ZnSiS3 (Cc)

The starting structure is that of Ga2Se3 (Cc), with Ga replaced by equal parts of Zn and Si and Se replaced by S in one ordered arrangement.

We optimised the atoms and lattice with plane-wave PBEsol in Quantum ESPRESSO, keeping the symmetry. We then ran the hybrid HSE06@PBE (GPAW) on the result. For comparison we relaxed it with the machine-learned potential MACE-MPA-0.

Computing times, on virtual CPUs of a shared server
Method | k-points | One run
PBEsol (Quantum ESPRESSO) | 5×5×4 | 96 s on 6 CPUs
HSE06@PBE (GPAW) | 3×3×2 | not given
MACE-MPA-0 | n/a | under 1 s on 1 CPU
One run is the wall time to compute the 10-atom cell from scratch, at fixed geometry with those k-points, plus any analysis of its bands, orbitals and charges, which differs between methods.

The HSE06@PBE k-mesh misses a band edge, which was reached by a step of 0.22 eV along the PBEsol bands. The formation energy's elemental references include the S8 molecule.

The crystal is monoclinic (Cc). Its primitive cell in POSCAR format:
ZnSiS3
1.0
3.0895 -5.5557 0.1657
3.0895 5.5557 0.1657
-1.6589 0 5.8214
Si S Zn
2 6 2
Direct
0.4201 0.5863 0.5094
0.5863 0.4201 0.0093
0.2791 0.4256 0.1418
0.4256 0.2791 0.6418
0.7652 0.9164 0.6191
0.9164 0.7652 0.1191
0.1148 0.6057 0.5959
0.6057 0.1148 0.0959
0.7292 0.2171 0.4863
0.2171 0.7292 0.9863

Zn has 4 S at 2.26 to 2.43 Å; Si has 4 S at 2.05 to 2.22 Å.

Band gap (eV): PBEsol gives 2.44, HSE06@PBE gives 3.55
Formation energy (eV/atom): PBEsol gives −0.675, MACE-MPA-0 gives −0.652
Volume per atom (Å³): PBEsol gives 20.29, MACE-MPA-0 gives 21.62
Bulk modulus (GPa): PBEsol gives 36, MACE-MPA-0 gives 39
Shear modulus (GPa): PBEsol gives 25, MACE-MPA-0 gives 23
Debye temperature from elasticity (K): PBEsol gives 343, MACE-MPA-0 gives 332

In PBEsol the gap is nearly direct; the valence edge is mainly S p.

At 0 K, PBEsol finds no imaginary vibration at the zone centre.